Relaxed structures: LiGaS2

Films of LiGaS2 with (10-10) faces were cut to different thicknesses. Each has the bulk's composition, and bare surfaces. The in-plane lattice was held at the bulk's, and all atoms relaxed.

The (10-10) surface of LiGaS2 (P-3m1), 9.2 Å film, relaxed in PBEsol (GPAW):
12
Lattice="3.5243 0 0 0 6.0511 0 0 0 21.1389" pbc="T T F"
S 0 1.707 6.437
Li 1.762 6.046 7.541
Ga 1.762 2.751 7.591
S 0 4.361 8.43
S 1.762 1.583 9.662
Li 0 0 10.569
Ga 0 3.026 10.569
S 1.762 4.468 11.477
S 0 1.69 12.709
Ga 1.762 3.3 13.548
Li 1.762 0.005 13.598
S 0 4.344 14.702

The (10-10) surface of LiGaS2 (P-3m1), 12.2 Å film, relaxed in PBEsol (GPAW):
16
Lattice="3.5243 0 0 0 6.0511 0 0 0 24.1911" pbc="T T F"
S 0 1.712 6.423
Li 1.762 6.044 7.541
Ga 1.762 2.737 7.589
S 0 4.357 8.432
S 1.762 1.569 9.65
Li 0 5.984 10.525
Ga 0 3.03 10.563
S 1.762 4.404 11.559
S 0 1.647 12.632
Ga 1.762 3.021 13.628
Li 1.762 0.067 13.666
S 0 4.482 14.541
S 1.762 1.694 15.759
Ga 0 3.314 16.602
Li 0 0.008 16.65
S 1.762 4.339 17.768

The (10-10) surface of LiGaS2 (P-3m1), 15.3 Å film, relaxed in PBEsol (GPAW):
20
Lattice="3.5243 0 0 0 6.0511 0 0 0 27.2432" pbc="T T F"
S 0 1.721 6.417
Li 1.762 6.048 7.537
Ga 1.762 2.743 7.585
S 0 4.36 8.435
S 1.762 1.571 9.642
Li 0 5.986 10.526
Ga 0 3.02 10.564
S 1.762 4.405 11.56
S 0 1.638 12.618
Li 1.762 0 13.622
Ga 1.762 3.026 13.622
S 0 4.413 14.625
S 1.762 1.646 15.684
Li 0 0.065 16.717
Ga 0 3.031 16.679
S 1.762 4.48 17.602
S 0 1.691 18.808
Li 1.762 0.003 19.706
Ga 1.762 3.308 19.658
S 0 4.331 20.826

The (10-10) surface of LiGaS2 (P-3m1), 18.3 Å film, relaxed in PBEsol (GPAW):
24
Lattice="3.5243 0 0 0 6.0511 0 0 0 30.2953" pbc="T T F"
S 0 1.744 6.413
Li 1.762 0.019 7.534
Ga 1.762 2.765 7.582
S 0 4.38 8.435
S 1.762 1.588 9.636
Li 0 6 10.523
Ga 0 3.034 10.562
S 1.762 4.416 11.564
S 0 1.646 12.608
Li 1.762 0.004 13.619
Ga 1.762 3.019 13.622
S 0 4.415 14.628
S 1.762 1.636 15.667
Ga 0 3.032 16.673
Li 0 6.047 16.676
S 1.762 4.405 17.687
S 0 1.635 18.731
Ga 1.762 3.017 19.733
Li 1.762 0.051 19.772
S 0 4.463 20.659
S 1.762 1.671 21.86
Ga 0 3.287 22.713
Li 0 6.033 22.761
S 1.762 4.307 23.883
